Relaxed structures: Pb3AsPO8

Hydrostatic pressure was applied to Pb3AsPO8. The atoms and the lattice relaxed at each pressure.

Pb3AsPO8 (R3m), unstable to distortion according to a learned potential, relaxed in LDA (VASP):
{"group": "R3m", "cell": {"a": 5.487, "c": 20.024}, "sites": [["As", "3a", 0, 0, 0.5943], ["O", "3a", 0, 0, 0.327], ["O", "3a", 0, 0, 0.6785], ["O", "9b", 0.169, 0.338, 0.5658], ["O", "9b", 0.1796, 0.3592, 0.0973], ["P", "3a", 0, 0, 0.404], ["Pb", "3a", 0, 0, 0.0041], ["Pb", "3a", 0, 0, 0.2087], ["Pb", "3a", 0, 0, 0.7942]]}

Pb3AsPO8 (R3m), at 2 GPa, relaxed in LDA (VASP):
{"group": "R3m", "cell": {"a": 5.445, "c": 19.936}, "sites": [["As", "3a", 0, 0, 0.4059], ["O", "3a", 0, 0, 0.3215], ["O", "3a", 0, 0, 0.6728], ["O", "9b", 0.0063, 0.5032, 0.7679], ["O", "9b", 0.0241, 0.5121, 0.2354], ["P", "3a", 0, 0, 0.5955], ["Pb", "3a", 0, 0, 0.2056], ["Pb", "3a", 0, 0, 0.7926], ["Pb", "3a", 0, 0, 0.9964]]}

Pb3AsPO8 (R3m), at 4 GPa, relaxed in LDA (VASP):
{"group": "R3m", "cell": {"a": 5.407, "c": 19.866}, "sites": [["As", "3a", 0, 0, 0.594], ["O", "3a", 0, 0, 0.3274], ["O", "3a", 0, 0, 0.6786], ["O", "9b", 0.1705, 0.3411, 0.5651], ["O", "9b", 0.1779, 0.3559, 0.0985], ["P", "3a", 0, 0, 0.4048], ["Pb", "3a", 0, 0, 0.0033], ["Pb", "3a", 0, 0, 0.2065], ["Pb", "3a", 0, 0, 0.7946]]}

Pb3AsPO8 (R3m), at 8 GPa, relaxed in LDA (VASP):
{"group": "R3m", "cell": {"a": 5.341, "c": 19.751}, "sites": [["As", "3a", 0, 0, 0.5939], ["O", "3a", 0, 0, 0.3275], ["O", "3a", 0, 0, 0.6788], ["O", "9b", 0.1717, 0.3435, 0.5647], ["O", "9b", 0.1766, 0.3532, 0.0992], ["P", "3a", 0, 0, 0.4052], ["Pb", "3a", 0, 0, 0.0028], ["Pb", "3a", 0, 0, 0.2054], ["Pb", "3a", 0, 0, 0.7948]]}
